Relaxed structures: Ga2AlNP2

Hydrostatic pressure was applied to Ga2AlNP2. The atoms and the lattice relaxed at each pressure.

Ga2AlNP2 (Imm2), relaxed in r2SCAN (VASP):
{"group": "Imm2", "cell": {"a": 3.614, "b": 3.671, "c": 15.081}, "sites": [["Al", "2a", 0, 0, 0.3558], ["Ga", "2a", 0, 0, 0.6677], ["Ga", "2a", 0, 0, 0.9794], ["N", "2b", 0, 0.5, 0.9118], ["P", "2b", 0, 0.5, 0.2614], ["P", "2b", 0, 0.5, 0.5739]]}

Ga2AlNP2 (Imm2), relaxed in AM05 (SIESTA):
{"group": "Imm2", "cell": {"a": 3.634, "b": 3.687, "c": 15.119}, "sites": [["Al", "2b", 0, 0.5, 0.356], ["Ga", "2b", 0, 0.5, 0.6677], ["Ga", "2b", 0, 0.5, 0.9791], ["N", "2a", 0, 0, 0.9118], ["P", "2a", 0, 0, 0.2616], ["P", "2a", 0, 0, 0.5738]]}

Ga2AlNP2 (Imm2), at 2 GPa, relaxed in r2SCAN (VASP):
{"group": "Imm2", "cell": {"a": 3.597, "b": 3.651, "c": 14.975}, "sites": [["Al", "2b", 0, 0.5, 0.3561], ["Ga", "2b", 0, 0.5, 0.6677], ["Ga", "2b", 0, 0.5, 0.9792], ["N", "2a", 0, 0, 0.9118], ["P", "2a", 0, 0, 0.2615], ["P", "2a", 0, 0, 0.5738]]}

Ga2AlNP2 (Imm2), at 2 GPa, relaxed in PBEsol (VASP):
{"group": "Imm2", "cell": {"a": 3.599, "b": 3.645, "c": 14.902}, "sites": [["Al", "2b", 0, 0.5, 0.3569], ["Ga", "2b", 0, 0.5, 0.6675], ["Ga", "2b", 0, 0.5, 0.9786], ["N", "2a", 0, 0, 0.912], ["P", "2a", 0, 0, 0.2614], ["P", "2a", 0, 0, 0.5736]]}

Ga2AlNP2 (Imm2), at 2 GPa, relaxed in AM05 (SIESTA):
{"group": "Imm2", "cell": {"a": 3.616, "b": 3.666, "c": 14.991}, "sites": [["Al", "2a", 0, 0, 0.3564], ["Ga", "2a", 0, 0, 0.6676], ["Ga", "2a", 0, 0, 0.9788], ["N", "2b", 0, 0.5, 0.9118], ["P", "2b", 0, 0.5, 0.2617], ["P", "2b", 0, 0.5, 0.5737]]}

Ga2AlNP2 (Imm2), at 4 GPa, relaxed in r2SCAN (VASP):
{"group": "Imm2", "cell": {"a": 3.581, "b": 3.632, "c": 14.875}, "sites": [["Al", "2b", 0, 0.5, 0.3563], ["Ga", "2b", 0, 0.5, 0.6677], ["Ga", "2b", 0, 0.5, 0.9789], ["N", "2a", 0, 0, 0.9118], ["P", "2a", 0, 0, 0.2616], ["P", "2a", 0, 0, 0.5737]]}

Ga2AlNP2 (Imm2), at 4 GPa, relaxed in PBEsol (VASP):
{"group": "Imm2", "cell": {"a": 3.584, "b": 3.626, "c": 14.791}, "sites": [["Al", "2b", 0, 0.5, 0.3572], ["Ga", "2b", 0, 0.5, 0.6675], ["Ga", "2b", 0, 0.5, 0.9783], ["N", "2a", 0, 0, 0.912], ["P", "2a", 0, 0, 0.2615], ["P", "2a", 0, 0, 0.5734]]}

Ga2AlNP2 (Imm2), at 4 GPa, relaxed in AM05 (SIESTA):
{"group": "Imm2", "cell": {"a": 3.6, "b": 3.646, "c": 14.875}, "sites": [["Al", "2b", 0, 0.5, 0.3567], ["Ga", "2b", 0, 0.5, 0.6677], ["Ga", "2b", 0, 0.5, 0.9784], ["N", "2a", 0, 0, 0.9118], ["P", "2a", 0, 0, 0.2619], ["P", "2a", 0, 0, 0.5735]]}

Ga2AlNP2 (Imm2), at 8 GPa, relaxed in r2SCAN (VASP):
{"group": "Imm2", "cell": {"a": 3.554, "b": 3.6, "c": 14.685}, "sites": [["Al", "2a", 0, 0, 0.3569], ["Ga", "2a", 0, 0, 0.6676], ["Ga", "2a", 0, 0, 0.9785], ["N", "2b", 0, 0.5, 0.9118], ["P", "2b", 0, 0.5, 0.2617], ["P", "2b", 0, 0.5, 0.5735]]}

Ga2AlNP2 (Imm2), at 8 GPa, relaxed in PBEsol (VASP):
{"group": "Imm2", "cell": {"a": 3.558, "b": 3.594, "c": 14.582}, "sites": [["Al", "2a", 0, 0, 0.3579], ["Ga", "2a", 0, 0, 0.6676], ["Ga", "2a", 0, 0, 0.9777], ["N", "2b", 0, 0.5, 0.9119], ["P", "2b", 0, 0.5, 0.2617], ["P", "2b", 0, 0.5, 0.5732]]}

Ga2AlNP2 (Imm2), at 8 GPa, relaxed in AM05 (SIESTA):
{"group": "Imm2", "cell": {"a": 3.571, "b": 3.613, "c": 14.654}, "sites": [["Al", "2a", 0, 0, 0.3574], ["Ga", "2a", 0, 0, 0.6677], ["Ga", "2a", 0, 0, 0.9778], ["N", "2b", 0, 0.5, 0.9117], ["P", "2b", 0, 0.5, 0.2621], ["P", "2b", 0, 0.5, 0.5733]]}
